Relaxed structures: AgBi2S3Br

A uniaxial stress strained AgBi2S3Br along [100]. Positive strain is tensile. Indices refer to the conventional cell of the ordered crystal (P21/m). The atoms and the rest of the lattice relaxed, so that the only stress is the imposed one.

AgBi2S3Br (P21/m), -2.4% uniaxial strain along [100], relaxed in PBEsol (GPAW):
{"group": "P2_1/m", "cell": {"a": 7.521, "b": 4.01, "c": 10.953, "beta": 101.63}, "sites": [["Ag", "2e", 0.0621, 0.75, 0.4045], ["Bi", "2e", 0.182, 0.75, 0.9193], ["Bi", "2e", 0.4532, 0.25, 0.6508], ["Br", "2e", 0.4065, 0.25, 0.1103], ["S", "2e", 0.0489, 0.75, 0.1471], ["S", "2e", 0.1856, 0.75, 0.6566], ["S", "2e", 0.3134, 0.25, 0.4135]]}

AgBi2S3Br (P21/m), -1.2% uniaxial strain along [100], relaxed in PBEsol (GPAW):
{"group": "P2_1/m", "cell": {"a": 7.613, "b": 3.995, "c": 10.909, "beta": 101.77}, "sites": [["Ag", "2e", 0.0625, 0.75, 0.4049], ["Bi", "2e", 0.1815, 0.75, 0.9195], ["Bi", "2e", 0.4526, 0.25, 0.6508], ["Br", "2e", 0.4071, 0.25, 0.1096], ["S", "2e", 0.0483, 0.75, 0.1475], ["S", "2e", 0.1862, 0.75, 0.6561], ["S", "2e", 0.3149, 0.25, 0.4123]]}

AgBi2S3Br (P21/m), +1.2% uniaxial strain along [100], relaxed in PBEsol (GPAW):
{"group": "P2_1/m", "cell": {"a": 7.798, "b": 3.97, "c": 10.812, "beta": 102.08}, "sites": [["Ag", "2e", 0.0625, 0.75, 0.406], ["Bi", "2e", 0.18, 0.75, 0.9198], ["Bi", "2e", 0.4522, 0.25, 0.6509], ["Br", "2e", 0.4076, 0.25, 0.1078], ["S", "2e", 0.0469, 0.75, 0.1489], ["S", "2e", 0.1881, 0.75, 0.6552], ["S", "2e", 0.3178, 0.25, 0.4101]]}

AgBi2S3Br (P21/m), +2.4% uniaxial strain along [100], relaxed in PBEsol (GPAW):
{"group": "P2_1/m", "cell": {"a": 7.891, "b": 3.962, "c": 10.754, "beta": 102.23}, "sites": [["Ag", "2e", 0.0622, 0.75, 0.4068], ["Bi", "2e", 0.1791, 0.75, 0.9198], ["Bi", "2e", 0.4526, 0.25, 0.6512], ["Br", "2e", 0.4072, 0.25, 0.1065], ["S", "2e", 0.0461, 0.75, 0.1499], ["S", "2e", 0.1897, 0.75, 0.6549], ["S", "2e", 0.3195, 0.25, 0.409]]}

AgBi2S3Br (P21/m), +2.4% uniaxial strain along [100], other dimensions held, relaxed in PBEsol (GPAW):
{"group": "P2_1/m", "cell": {"a": 7.891, "b": 3.981, "c": 10.874, "beta": 102.2}, "sites": [["Ag", "2e", 0.0643, 0.75, 0.4055], ["Bi", "2e", 0.1801, 0.75, 0.9206], ["Bi", "2e", 0.4493, 0.25, 0.6496], ["Br", "2e", 0.4075, 0.25, 0.1076], ["S", "2e", 0.0446, 0.75, 0.1478], ["S", "2e", 0.1877, 0.75, 0.6548], ["S", "2e", 0.32, 0.25, 0.4095]]}
